Relaxed structures: In5Ga3P4As4

Biaxial strain was applied to In5Ga3P4As4 in the (010) plane. Positive strain is tensile. Indices refer to the conventional cell of the ordered crystal (Cm). The atoms and the rest of the lattice relaxed, so that the only stress is the imposed one.

In5Ga3P4As4 (Cm), +0.5% biaxial strain in the (010) plane, relaxed in HSE06 (VASP):
{"group": "Cm", "cell": {"a": 13.658, "b": 8.176, "c": 9.919, "beta": 133.49}, "sites": [["As", "2a", 0.1358, 0, 0.1498], ["As", "2a", 0.1465, 0.5, 0.1533], ["As", "2a", 0.2402, 0.5, 0.8464], ["As", "2a", 0.2422, 0, 0.8338], ["Ga", "2a", 0.3387, 0.5, 0.1709], ["Ga", "2a", 0.4134, 0.5, 0.8284], ["Ga", "2a", 0.421, 0, 0.829], ["In", "2a", 0.3362, 0, 0.1674], ["In", "4b", 0.0788, 0.248, 0.6656], ["In", "4b", 0.1649, 0.2501, 0.3372], ["P", "4b", 0.3956, 0.2517, 0.6767], ["P", "4b", 0.4738, 0.2602, 0.331]]}

In5Ga3P4As4 (Cm), +0.5% biaxial strain in the (010) plane, relaxed in PBEsol (VASP):
{"group": "Cm", "cell": {"a": 13.598, "b": 8.141, "c": 9.872, "beta": 133.51}, "sites": [["As", "2a", 0.1353, 0, 0.1487], ["As", "2a", 0.1467, 0.5, 0.1527], ["As", "2a", 0.2404, 0.5, 0.8468], ["As", "2a", 0.2431, 0, 0.834], ["Ga", "2a", 0.339, 0.5, 0.1713], ["Ga", "2a", 0.4127, 0.5, 0.8274], ["Ga", "2a", 0.4213, 0, 0.8283], ["In", "2a", 0.3367, 0, 0.168], ["In", "4b", 0.0784, 0.2477, 0.6658], ["In", "4b", 0.1647, 0.2502, 0.3373], ["P", "4b", 0.3954, 0.2519, 0.6769], ["P", "4b", 0.4738, 0.2607, 0.3313]]}

In5Ga3P4As4 (Cm), +0.5% biaxial strain in the (010) plane, relaxed in r2SCAN (VASP):
{"group": "Cm", "cell": {"a": 13.647, "b": 8.169, "c": 9.906, "beta": 133.52}, "sites": [["As", "2a", 0.1354, 0, 0.1489], ["As", "2a", 0.1465, 0.5, 0.1525], ["As", "2a", 0.2407, 0.5, 0.8469], ["As", "2a", 0.2431, 0, 0.834], ["Ga", "2a", 0.3385, 0.5, 0.1708], ["Ga", "2a", 0.413, 0.5, 0.8282], ["Ga", "2a", 0.421, 0, 0.8287], ["In", "2a", 0.3363, 0, 0.1676], ["In", "4b", 0.0788, 0.2478, 0.666], ["In", "4b", 0.1647, 0.2502, 0.337], ["P", "4b", 0.3956, 0.2518, 0.6772], ["P", "4b", 0.4736, 0.2608, 0.3309]]}

In5Ga3P4As4 (Cm), +1% biaxial strain in the (010) plane, relaxed in HSE06 (VASP):
{"group": "Cm", "cell": {"a": 13.726, "b": 8.143, "c": 9.968, "beta": 133.49}, "sites": [["As", "2a", 0.1354, 0, 0.1487], ["As", "2a", 0.1462, 0.5, 0.1524], ["As", "2a", 0.2409, 0.5, 0.8475], ["As", "2a", 0.2429, 0, 0.8348], ["Ga", "2a", 0.3388, 0.5, 0.1712], ["Ga", "2a", 0.4132, 0.5, 0.8283], ["Ga", "2a", 0.4208, 0, 0.8289], ["In", "2a", 0.3357, 0, 0.1672], ["In", "4b", 0.0787, 0.248, 0.6657], ["In", "4b", 0.1647, 0.2502, 0.3371], ["P", "4b", 0.3952, 0.2517, 0.6757], ["P", "4b", 0.4745, 0.26, 0.332]]}

In5Ga3P4As4 (Cm), +1% biaxial strain in the (010) plane, relaxed in PBEsol (VASP):
{"group": "Cm", "cell": {"a": 13.666, "b": 8.115, "c": 9.921, "beta": 133.51}, "sites": [["As", "2a", 0.1349, 0, 0.1479], ["As", "2a", 0.1464, 0.5, 0.1519], ["As", "2a", 0.2411, 0.5, 0.8478], ["As", "2a", 0.2437, 0, 0.8349], ["Ga", "2a", 0.3391, 0.5, 0.1716], ["Ga", "2a", 0.4125, 0.5, 0.8273], ["Ga", "2a", 0.4211, 0, 0.8283], ["In", "2a", 0.3362, 0, 0.1677], ["In", "4b", 0.0784, 0.2478, 0.6659], ["In", "4b", 0.1645, 0.2503, 0.3372], ["P", "4b", 0.3951, 0.2519, 0.676], ["P", "4b", 0.4744, 0.2605, 0.3322]]}

In5Ga3P4As4 (Cm), +1% biaxial strain in the (010) plane, relaxed in r2SCAN (VASP):
{"group": "Cm", "cell": {"a": 13.715, "b": 8.145, "c": 9.955, "beta": 133.52}, "sites": [["As", "2a", 0.1351, 0, 0.1481], ["As", "2a", 0.1463, 0.5, 0.1518], ["As", "2a", 0.2413, 0.5, 0.8478], ["As", "2a", 0.2436, 0, 0.8348], ["Ga", "2a", 0.3386, 0.5, 0.171], ["Ga", "2a", 0.413, 0.5, 0.8283], ["Ga", "2a", 0.421, 0, 0.8288], ["In", "2a", 0.3358, 0, 0.1672], ["In", "4b", 0.0788, 0.2478, 0.666], ["In", "4b", 0.1645, 0.2502, 0.337], ["P", "4b", 0.3953, 0.2518, 0.6764], ["P", "4b", 0.4741, 0.2606, 0.3317]]}

In5Ga3P4As4 (Cm), +1.5% biaxial strain in the (010) plane, relaxed in HSE06 (VASP):
{"group": "Cm", "cell": {"a": 13.793, "b": 8.141, "c": 10.018, "beta": 133.49}, "sites": [["As", "2a", 0.1354, 0, 0.1486], ["As", "2a", 0.1461, 0.5, 0.1522], ["As", "2a", 0.2411, 0.5, 0.8478], ["As", "2a", 0.2428, 0, 0.8352], ["Ga", "2a", 0.3388, 0.5, 0.1714], ["Ga", "2a", 0.4133, 0.5, 0.8284], ["Ga", "2a", 0.4207, 0, 0.8289], ["In", "2a", 0.3355, 0, 0.1669], ["In", "4b", 0.0787, 0.2481, 0.6655], ["In", "4b", 0.1646, 0.2501, 0.3371], ["P", "4b", 0.3951, 0.2516, 0.6752], ["P", "4b", 0.4748, 0.2598, 0.3324]]}

In5Ga3P4As4 (Cm), +1.5% biaxial strain in the (010) plane, relaxed in PBEsol (VASP):
{"group": "Cm", "cell": {"a": 13.734, "b": 8.091, "c": 9.97, "beta": 133.51}, "sites": [["As", "2a", 0.1346, 0, 0.1471], ["As", "2a", 0.1463, 0.5, 0.1513], ["As", "2a", 0.2416, 0.5, 0.8487], ["As", "2a", 0.2442, 0, 0.8358], ["Ga", "2a", 0.3391, 0.5, 0.1717], ["Ga", "2a", 0.4124, 0.5, 0.8273], ["Ga", "2a", 0.421, 0, 0.8283], ["In", "2a", 0.3358, 0, 0.1674], ["In", "4b", 0.0782, 0.2478, 0.6657], ["In", "4b", 0.1644, 0.2503, 0.3373], ["P", "4b", 0.3948, 0.2519, 0.6752], ["P", "4b", 0.475, 0.2604, 0.333]]}

In5Ga3P4As4 (Cm), +1.5% biaxial strain in the (010) plane, relaxed in r2SCAN (VASP):
{"group": "Cm", "cell": {"a": 13.783, "b": 8.122, "c": 10.004, "beta": 133.52}, "sites": [["As", "2a", 0.1348, 0, 0.1474], ["As", "2a", 0.1461, 0.5, 0.1512], ["As", "2a", 0.2418, 0.5, 0.8487], ["As", "2a", 0.244, 0, 0.8356], ["Ga", "2a", 0.3387, 0.5, 0.1712], ["Ga", "2a", 0.413, 0.5, 0.8284], ["Ga", "2a", 0.4209, 0, 0.8288], ["In", "2a", 0.3354, 0, 0.1669], ["In", "4b", 0.0787, 0.2479, 0.6659], ["In", "4b", 0.1643, 0.2502, 0.3369], ["P", "4b", 0.3951, 0.2518, 0.6756], ["P", "4b", 0.4746, 0.2605, 0.3324]]}

In5Ga3P4As4 (Cm), +1.5% biaxial strain in the (010) plane, other dimensions held, relaxed in HSE06 (VASP):
{"group": "Cm", "cell": {"a": 13.793, "b": 8.216, "c": 10.018, "beta": 133.49}, "sites": [["As", "2a", 0.1358, 0, 0.1496], ["As", "2a", 0.1462, 0.5, 0.1531], ["As", "2a", 0.2404, 0.5, 0.8468], ["As", "2a", 0.2421, 0, 0.8343], ["Ga", "2a", 0.3387, 0.5, 0.1711], ["Ga", "2a", 0.4136, 0.5, 0.8287], ["Ga", "2a", 0.4207, 0, 0.829], ["In", "2a", 0.3359, 0, 0.1672], ["In", "4b", 0.0789, 0.2481, 0.6655], ["In", "4b", 0.1648, 0.25, 0.3371], ["P", "4b", 0.3954, 0.2516, 0.6761], ["P", "4b", 0.4741, 0.26, 0.3314]]}

In5Ga3P4As4 (Cm), +1.5% biaxial strain in the (010) plane, other dimensions held, relaxed in PBEsol (VASP):
{"group": "Cm", "cell": {"a": 13.734, "b": 8.168, "c": 9.97, "beta": 133.51}, "sites": [["As", "2a", 0.1353, 0, 0.1485], ["As", "2a", 0.1464, 0.5, 0.1524], ["As", "2a", 0.2408, 0.5, 0.8474], ["As", "2a", 0.2432, 0, 0.8346], ["Ga", "2a", 0.339, 0.5, 0.1714], ["Ga", "2a", 0.4129, 0.5, 0.8276], ["Ga", "2a", 0.421, 0, 0.8284], ["In", "2a", 0.3363, 0, 0.1677], ["In", "4b", 0.0784, 0.2478, 0.6656], ["In", "4b", 0.1647, 0.2502, 0.3374], ["P", "4b", 0.3952, 0.2518, 0.6762], ["P", "4b", 0.4743, 0.2605, 0.3318]]}

In5Ga3P4As4 (Cm), +1.5% biaxial strain in the (010) plane, other dimensions held, relaxed in r2SCAN (VASP):
{"group": "Cm", "cell": {"a": 13.783, "b": 8.195, "c": 10.004, "beta": 133.52}, "sites": [["As", "2a", 0.1353, 0, 0.1486], ["As", "2a", 0.1463, 0.5, 0.1523], ["As", "2a", 0.2411, 0.5, 0.8474], ["As", "2a", 0.2431, 0, 0.8346], ["Ga", "2a", 0.3387, 0.5, 0.1709], ["Ga", "2a", 0.4133, 0.5, 0.8286], ["Ga", "2a", 0.4209, 0, 0.829], ["In", "2a", 0.3359, 0, 0.1672], ["In", "4b", 0.0788, 0.2479, 0.6659], ["In", "4b", 0.1645, 0.2501, 0.337], ["P", "4b", 0.3954, 0.2517, 0.6765], ["P", "4b", 0.4739, 0.2606, 0.3314]]}
